Crystal record: TmNiP (P63/mmc)

The starting structure is Materials Project mp-1102558.

VASP relaxed the atoms and the lattice in PBE, with PBE PAW potentials (P, Ni_pv, Tm_3), a 520 eV cutoff, Gaussian smearing of 0.1 eV and 8×8×2 k-points along the computed cell's own vectors. The spins are collinear and spin–orbit coupling is left out, so no moment has an orbital part. An atom's moment is the part within a sphere round it, so the atoms' moments needn't add up to the cell's.

Computing times, on virtual CPUs of a shared Intel Xeon server
Method | k-points | Work | Runs | Total CPU time
PBE (VASP) | 8×8×2 | 1 cell of 12 atoms, relaxed | 7 | 5.5 h
A total includes any relaxation, mostly from another method's geometry, and further runs for band edges, spin states, other properties or references, whose cells and meshes can differ.

The 4f electrons of Tm are frozen in the core, as in Tm³⁺, so no computed moment includes theirs. By Hund's rules the free ion has 7 μB, from spin and orbit together, and a crystal's field can lower that. The PBE formation energy is against the pure elements, each relaxed by the same method, and has no fitted corrections. In a test on known compounds, such values lay typically 0.05 eV per atom from measured enthalpies, and over 0.18 in one case of ten. It doesn't show whether the crystal is stable against other compounds.

Property | Method and value
Net spin moment of the 12-atom cell, without the 4f electrons of Tm | PBE gives 0.00 μB
Formation energy | PBE gives −1.231 eV/atom
Volume | PBE gives 16.35 Å³ per atom

In PBE the state given has no atom with a moment of 0.1 μB or more, and no gap or one of under 0.1 eV. Its spins started with sizes of 1.5 μB on Ni. The crystal was first relaxed from a start with parallel spins, and two other patterns of signs were then tried at that geometry. Both ended with much the same moments as the first. An order that wasn't tried may lie lower. The relaxation kept the symmetry of the atoms and their starting spins. Any distortions of under 0.02 Å were then averaged out.

The crystal is hexagonal, P63/mmc (No. 194), with a = 3.872 Å, c = 15.105 Å. These and the sites are of the conventional cell, and the computed one has 12 atoms.

Element | Site | Position | Spin moment in PBE, without the 4f electrons of Tm (μB)
P | 4f | 2/3, 1/3, 0.1222 | 0.00
Ni | 4f | 1/3, 2/3, 0.1296 | 0.00
Tm | 2a | 0, 0, 0 | 0.00
Tm | 2b | 0, 0, 1/4 | 0.00